Crystal record: Ir3RhCo4Al8 (P4/mmm)

This crystal was derived from RhNiAl2 (Fm-3m) by replacing Ni by Co, then rearranging the Co and Rh atoms into a pattern of space group P4/mmm, then replacing 75% of the Rh by Ir in an ordered pattern.

VASP relaxed the cell in r2SCAN, with PBE PAW potentials (Al, Co, Rh_pv, Ir), a 450 eV cutoff, Gaussian smearing of 0.1 eV. A copy was also relaxed with PBEsol (VASP) and the machine-learned potential MACE-MPA-0.

Computing times, on virtual CPUs of a shared Intel Xeon server
Method | k-points | One run
r2SCAN (VASP) | 6×6×6 | not given
PBEsol (VASP) | 6×6×6 | not given
MACE-MPA-0 | n/a | under 1 s on 1 CPU
PBEsol+DMFT (w2dynamics) | 6×6×6 | 11 min on 16 CPUs
One run is the wall time to compute the 16-atom cell from scratch, at fixed geometry with those k-points, plus any analysis of its bands, orbitals and charges, which differs between methods. DMFT's k-points and times are for primitive cells, which can have fewer atoms, and one run covers its bands and all the iterations of its loop.

r2SCAN tends to overstate a metal's moments. The density of states is a broadened average over interpolated bands, and can be 20% or more from the value at the Fermi level itself. Bulk Ir3RhCo4Al8 was computed with parallel spins. At its relaxed geometry under PBEsol, one antiparallel start ends within 15 meV per magnetic atom, so the true order is left open. That test may not hold for r2SCAN, which finds much larger moments.

The crystal is tetragonal, P4/mmm (No. 123), with a = 5.851 Å, c = 5.846 Å. Its sites are Al 8r (0.252, 0.252, 0.258); Co 1a (0, 0, 0), 2e (0, 1/2, 1/2), 1d (1/2, 1/2, 1/2); Rh 1c (1/2, 1/2, 0); Ir 2f (0, 1/2, 0), 1b (0, 0, 1/2).

At 0 K, MACE-MPA-0 finds no imaginary vibration at the zone centre. Its r2SCAN energy of mixing from RhCoAl2 and IrCoAl2 in the P4/mmm structure is −6 meV/atom.

Formation energy (eV/atom): PBEsol gives −0.799, MACE-MPA-0 gives −0.791
Spin moment per atom (μB): PBEsol gives 0.04
Volume per atom (Å³): PBEsol gives 12.40, MACE-MPA-0 gives 12.76
Bulk modulus (GPa): MACE-MPA-0 gives 211
Density of states within 0.4 eV of E_F (states/eV per atom): PBEsol gives 0.37

Dynamical mean-field theory (PBEsol+DMFT in w2dynamics; U = 7.3 eV and J = 0.88 eV on Co d; U = 4.5 eV and J = 0.67 eV on Rh d) describes the paramagnet at 600 K. Such results depend on U and J. The paramagnet is a Fermi liquid. It has a mass enhancement of 1.4 and no large unscreened d moment.